Relaxed structures: GaAl5P3As3

One point defect at a time was put into GaAl5P3As3: P-on-Al antisite (site 5 of 5); P vacancy (site 3 of 3). The perfect cell has 24 atoms. Its lattice was held, and the atoms relaxed.

GaAl5P3As3 (Pmm2), relaxed in r2SCAN (VASP):
{"group": "Pmm2", "cell": {"a": 3.94, "b": 3.941, "c": 16.701}, "sites": [["Al", "1a", 0, 0, 0.0029], ["Al", "1a", 0, 0, 0.3366], ["Al", "1d", 0.5, 0.5, 0.1756], ["Al", "1d", 0.5, 0.5, 0.4972], ["Al", "1d", 0.5, 0.5, 0.8301], ["As", "1b", 0, 0.5, 0.9165], ["As", "1c", 0.5, 0, 0.0892], ["As", "1c", 0.5, 0, 0.7441], ["Ga", "1a", 0, 0, 0.6577], ["P", "1b", 0, 0.5, 0.256], ["P", "1b", 0, 0.5, 0.5772], ["P", "1c", 0.5, 0, 0.4169]]}

A neutral P-on-Al antisite (site 5 of 5) in GaAl5P3As3 (Pmm2), 24-atom cell, relaxed in r2SCAN (VASP):
24
Lattice="-3.9402 3.9407 0 3.9402 3.9407 0 0 -3.9407 -16.7008" pbc="T T T"
Al 0 0 -16.634
Al 0 3.941 -16.634
As -1.97 -0.009 -15.197
As 1.97 0.009 -15.197
Al -1.97 1.97 -13.765
Al 1.97 1.97 -13.741
P 0.007 -1.97 -12.418
P -0.007 1.97 -12.418
Al 0 0 -11.082
Al 0 3.941 -11.082
P -1.97 -0.006 -9.742
P 1.97 0.006 -9.742
Al -1.97 1.97 -8.419
Al 1.97 1.97 -8.401
P -0.007 1.97 -7.074
P 0.007 5.911 -7.074
Ga 0 0 -5.743
Ga 0 3.941 -5.743
As 1.97 3.9 -4.297
As -1.97 3.982 -4.297
P -1.97 1.97 -2.832
Al 1.97 1.97 -2.837
As 0.058 1.97 -1.371
As -0.058 5.911 -1.371

A neutral P-on-Al antisite (site 5 of 5) in GaAl5P3As3 (Pmm2), 24-atom cell, relaxed in PBEsol (VASP):
24
Lattice="-3.9411 3.941 0 3.9411 3.941 0 0 -3.941 -16.6951" pbc="T T T"
Al 0 0 -16.633
Al 0 3.941 -16.633
As -1.971 -0.008 -15.192
As 1.971 0.008 -15.192
Al -1.971 1.97 -13.755
Al 1.971 1.97 -13.73
P 0.008 -1.97 -12.409
P -0.008 1.97 -12.409
Al 0 0 -11.073
Al 0 3.941 -11.073
P -1.971 -0.006 -9.734
P 1.971 0.006 -9.734
Al -1.971 1.97 -8.413
Al 1.971 1.97 -8.394
P -0.005 1.97 -7.065
P 0.005 5.911 -7.065
Ga 0 0 -5.743
Ga 0 3.941 -5.743
As 1.971 3.91 -4.296
As -1.971 3.972 -4.296
P -1.971 1.97 -2.84
Al 1.971 1.97 -2.84
As 0.041 1.97 -1.386
As -0.041 5.911 -1.386

A neutral P vacancy (site 3 of 3) in GaAl5P3As3 (Pmm2), 24-atom cell, relaxed in r2SCAN (VASP):
23
Lattice="-3.9402 3.9407 0 3.9402 3.9407 0 0 -3.9407 -16.7008" pbc="T T T"
Al -0.015 0.023 -16.675
Al -0.015 -3.908 -16.644
As -1.975 -0.06 -15.193
As 1.945 -0.06 -15.193
Al -1.989 1.886 -13.722
Al 1.959 1.886 -13.722
P -0.015 1.832 -12.357
P -0.015 -2.141 -12.346
Al -0.015 -0.163 -11.014
Al -0.015 3.749 -10.942
P -1.938 -0.264 -9.605
P 1.908 -0.264 -9.605
Al -1.999 1.679 -8.217
Al 1.969 1.679 -8.217
P -0.015 2.114 -7.019
Ga -0.015 4.526 -6.471
Ga -0.015 0.624 -5.257
As -1.789 4.103 -4.409
As 1.759 4.103 -4.409
Al -1.992 2.111 -2.905
Al 1.962 2.111 -2.905
As -0.015 2.005 -1.438
As -0.015 5.981 -1.427

A neutral P vacancy (site 3 of 3) in GaAl5P3As3 (Pmm2), 24-atom cell, relaxed in PBEsol (VASP):
23
Lattice="-3.9411 3.941 0 3.9411 3.941 0 0 -3.941 -16.6951" pbc="T T T"
Al -0.015 0.021 -16.681
Al -0.015 -3.911 -16.638
As -1.972 -0.064 -15.186
As 1.942 -0.064 -15.186
Al -1.991 1.884 -13.707
Al 1.961 1.884 -13.707
P -0.015 -2.146 -12.327
P -0.015 1.835 -12.344
Al -0.015 -0.16 -11.002
Al -0.015 3.748 -10.919
P -1.937 -0.265 -9.586
P 1.907 -0.265 -9.586
Al -2.012 1.681 -8.196
Al 1.982 1.681 -8.196
P -0.015 2.137 -7.009
Ga -0.015 4.539 -6.479
Ga -0.015 0.635 -5.25
As -1.766 4.098 -4.44
As 1.736 4.098 -4.44
Al -1.991 2.107 -2.924
Al 1.961 2.107 -2.924
As -0.015 1.996 -1.451
As -0.015 5.98 -1.44
